Relaxed structures: Ca2PbI6

Sheets with different numbers of (0001) layers were taken from layered Ca2PbI6, stacked as in the bulk. Each sheet stands free in vacuum, and its atoms and in-plane lattice relaxed.

Ca2PbI6 (P-31m), relaxed in rVV10 (our DFT code):
{"group": "P-31m", "cell": {"a": 7.861, "c": 6.902}, "sites": [["Ca", "2c", "1/3", "2/3", 0], ["I", "6k", 0, 0.345, 0.2639], ["Pb", "1a", 0, 0, 0]]}

Ca2PbI6 (P-31m), relaxed in LDA (SIESTA):
{"group": "P-31m", "cell": {"a": 7.623, "c": 6.711}, "sites": [["Ca", "2c", "1/3", "2/3", 0], ["I", "6k", 0, 0.3455, 0.2674], ["Pb", "1a", 0, 0, 0]]}

A sheet of Ca2PbI6 (P-31m), 1 layer, relaxed in HSE06+D3 (VASP):
9
Lattice="7.8955 0 0 -3.9478 6.8377 0 0 0 16.6424" pbc="T T F"
I 2.704 0 6.538
I -1.352 2.342 6.538
I 2.596 4.496 6.538
Pb 0 0 8.321
Ca 3.948 2.279 8.321
Ca 0 4.558 8.321
I 5.191 0 10.105
I 1.352 2.342 10.105
I -2.596 4.496 10.105

A sheet of Ca2PbI6 (P-31m), 1 layer, relaxed in rVV10 (our DFT code):
9
Lattice="7.8478 0 0 -3.9239 6.7964 0 0 0 16.6424" pbc="T T F"
I 2.713 0 6.492
I -1.356 2.349 6.492
I 2.567 4.447 6.492
Pb 0 0 8.321
Ca 3.924 2.265 8.321
Ca 0 4.531 8.321
I 5.135 0 10.15
I 1.356 2.349 10.15
I -2.567 4.447 10.15

A sheet of Ca2PbI6 (P-31m), 1 layer, relaxed in r2SCAN+D3(BJ) (our DFT code):
9
Lattice="7.8419 0 0 -3.921 6.7913 0 0 0 16.6424" pbc="T T F"
I 2.692 0 6.524
I -1.346 2.331 6.524
I 2.575 4.46 6.524
Pb 0 0 8.321
Ca 3.921 2.264 8.321
Ca 0 4.528 8.321
I 5.15 0 10.118
I 1.346 2.331 10.118
I -2.575 4.46 10.118

A sheet of Ca2PbI6 (P-31m), 1 layer, relaxed in LDA (SIESTA):
9
Lattice="7.5881 0 0 -3.7941 6.5715 0 0 0 16.6424" pbc="T T F"
I 2.628 0 6.519
I -1.314 2.276 6.519
I 2.48 4.296 6.519
Pb 0 0 8.321
Ca 3.794 2.191 8.321
Ca 0 4.381 8.321
I 4.96 0 10.124
I 1.314 2.276 10.124
I -2.48 4.296 10.124

A sheet of Ca2PbI6 (P-31m), 2 layers, relaxed in HSE06+D3 (VASP):
18
Lattice="7.9032 0 0 -3.9516 6.8443 0 0 0 23.5445" pbc="T T F"
I 2.707 0 6.421
I -1.353 2.344 6.421
I 2.598 4.5 6.421
Pb 0 0 8.2
Ca 3.952 2.281 8.199
Ca 0 4.563 8.199
I 5.199 0 9.973
I 1.352 2.342 9.973
I -2.599 4.502 9.973
I 2.705 0 13.571
I -1.352 2.342 13.571
I 2.599 4.502 13.571
Pb 0 0 15.345
Ca 3.952 2.281 15.345
Ca 0 4.563 15.345
I 5.196 0 17.124
I 1.353 2.344 17.124
I -2.598 4.5 17.124

A sheet of Ca2PbI6 (P-31m), 2 layers, relaxed in rVV10 (our DFT code):
18
Lattice="7.8514 0 0 -3.9257 6.7995 0 0 0 23.5445" pbc="T T F"
I 2.722 0 6.48
I -1.361 2.358 6.48
I 2.565 4.442 6.48
Pb 0 0 8.296
Ca 3.926 2.267 8.31
Ca 0 4.533 8.31
I 5.15 0 10.133
I 1.351 2.34 10.133
I -2.575 4.46 10.133
I 2.702 0 13.411
I -1.351 2.34 13.411
I 2.575 4.46 13.411
Pb 0 0 15.248
Ca 3.926 2.267 15.234
Ca 0 4.533 15.234
I 5.129 0 17.064
I 1.361 2.358 17.064
I -2.565 4.442 17.064

A sheet of Ca2PbI6 (P-31m), 2 layers, relaxed in r2SCAN+D3(BJ) (our DFT code):
18
Lattice="7.8408 0 0 -3.9204 6.7903 0 0 0 23.5445" pbc="T T F"
I 2.695 0 6.475
I -1.348 2.334 6.475
I 2.573 4.456 6.475
Pb 0 0 8.264
Ca 3.92 2.263 8.271
Ca 0 4.527 8.271
I 5.156 0 10.06
I 1.343 2.325 10.06
I -2.578 4.465 10.06
I 2.685 0 13.484
I -1.343 2.325 13.484
I 2.578 4.465 13.484
Pb 0 0 15.28
Ca 3.92 2.263 15.273
Ca 0 4.527 15.273
I 5.146 0 17.07
I 1.348 2.334 17.07
I -2.573 4.456 17.07

A sheet of Ca2PbI6 (P-31m), 2 layers, relaxed in LDA (SIESTA):
18
Lattice="7.6058 0 0 -3.8029 6.5869 0 0 0 23.5445" pbc="T T F"
I 2.651 0 6.615
I -1.325 2.295 6.615
I 2.478 4.291 6.615
Pb 0 0 8.387
Ca 3.803 2.196 8.423
Ca 0 4.391 8.423
I 4.993 0 10.212
I 1.306 2.262 10.212
I -2.497 4.324 10.212
I 2.612 0 13.332
I -1.306 2.262 13.332
I 2.497 4.324 13.332
Ca 3.803 2.196 15.122
Ca 0 4.391 15.122
Pb 0 0 15.158
I 4.955 0 16.929
I 1.325 2.295 16.929
I -2.478 4.291 16.929

A sheet of Ca2PbI6 (P-31m), 3 layers, relaxed in HSE06+D3 (VASP):
27
Lattice="7.9152 0 0 -3.9576 6.8548 0 0 0 30.4465" pbc="T T F"
I 2.711 0 6.434
I -1.356 2.348 6.434
I 2.602 4.507 6.434
Pb 0 0 8.207
Ca 3.958 2.285 8.208
Ca 0 4.57 8.208
I 5.208 0 9.975
I 1.354 2.345 9.975
I -2.604 4.51 9.975
I 2.709 0 13.461
I -1.354 2.346 13.461
I 2.603 4.509 13.461
Pb 0 0 15.223
Ca 3.958 2.285 15.223
Ca 0 4.57 15.223
I 5.206 0 16.986
I 1.354 2.346 16.986
I -2.603 4.509 16.986
I 2.707 0 20.472
I -1.354 2.345 20.472
I 2.604 4.51 20.472
Pb 0 0 22.239
Ca 3.958 2.285 22.238
Ca 0 4.57 22.238
I 5.204 0 24.012
I 1.356 2.348 24.012
I -2.602 4.507 24.012

A sheet of Ca2PbI6 (P-31m), 3 layers, relaxed in rVV10 (our DFT code):
27
Lattice="7.8542 0 0 -3.9271 6.802 0 0 0 30.4465" pbc="T T F"
I 2.725 0 6.478
I -1.362 2.36 6.478
I 2.565 4.442 6.478
Pb 0 0 8.291
Ca 3.927 2.267 8.308
Ca 0 4.535 8.308
I 5.153 0 10.129
I 1.35 2.339 10.129
I -2.577 4.463 10.129
I 2.711 0 13.4
I -1.355 2.347 13.4
I 2.572 4.455 13.4
Pb 0 0 15.223
Ca 3.927 2.267 15.223
Ca 0 4.535 15.223
I 5.144 0 17.047
I 1.355 2.347 17.047
I -2.572 4.455 17.047
I 2.701 0 20.317
I -1.35 2.339 20.317
I 2.577 4.463 20.317
Ca 3.927 2.267 22.138
Ca 0 4.535 22.138
Pb 0 0 22.155
I 5.13 0 23.969
I 1.362 2.36 23.969
I -2.565 4.442 23.969

A sheet of Ca2PbI6 (P-31m), 3 layers, relaxed in r2SCAN+D3(BJ) (our DFT code):
27
Lattice="7.8459 0 0 -3.923 6.7948 0 0 0 30.4465" pbc="T T F"
I 2.697 0 6.468
I -1.349 2.336 6.468
I 2.574 4.459 6.468
Pb 0 0 8.254
Ca 3.923 2.265 8.263
Ca 0 4.53 8.263
I 5.16 0 10.048
I 1.343 2.326 10.048
I -2.58 4.469 10.048
I 2.69 0 13.439
I -1.345 2.33 13.439
I 2.578 4.465 13.439
Pb 0 0 15.223
Ca 3.923 2.265 15.223
Ca 0 4.53 15.223
I 5.155 0 17.007
I 1.345 2.33 17.007
I -2.578 4.465 17.007
I 2.686 0 20.399
I -1.343 2.326 20.399
I 2.58 4.469 20.399
Pb 0 0 22.193
Ca 3.923 2.265 22.184
Ca 0 4.53 22.184
I 5.148 0 23.978
I 1.349 2.336 23.978
I -2.574 4.459 23.978

A sheet of Ca2PbI6 (P-31m), 3 layers, relaxed in LDA (SIESTA):
27
Lattice="7.6122 0 0 -3.8061 6.5924 0 0 0 30.4465" pbc="T T F"
I 2.657 0 6.712
I -1.329 2.301 6.712
I 2.477 4.291 6.712
Pb 0 0 8.474
Ca 3.806 2.197 8.521
Ca 0 4.395 8.521
I 5.003 0 10.305
I 1.305 2.26 10.305
I -2.502 4.333 10.305
I 2.631 0 13.425
I -1.316 2.279 13.425
I 2.49 4.314 13.425
Pb 0 0 15.223
Ca 3.806 2.197 15.223
Ca 0 4.395 15.223
I 4.981 0 17.021
I 1.316 2.279 17.021
I -2.49 4.314 17.021
I 2.609 0 20.141
I -1.305 2.26 20.141
I 2.502 4.333 20.141
Ca 3.806 2.197 21.925
Ca 0 4.395 21.925
Pb 0 0 21.972
I 4.955 0 23.734
I 1.329 2.301 23.734
I -2.477 4.291 23.734
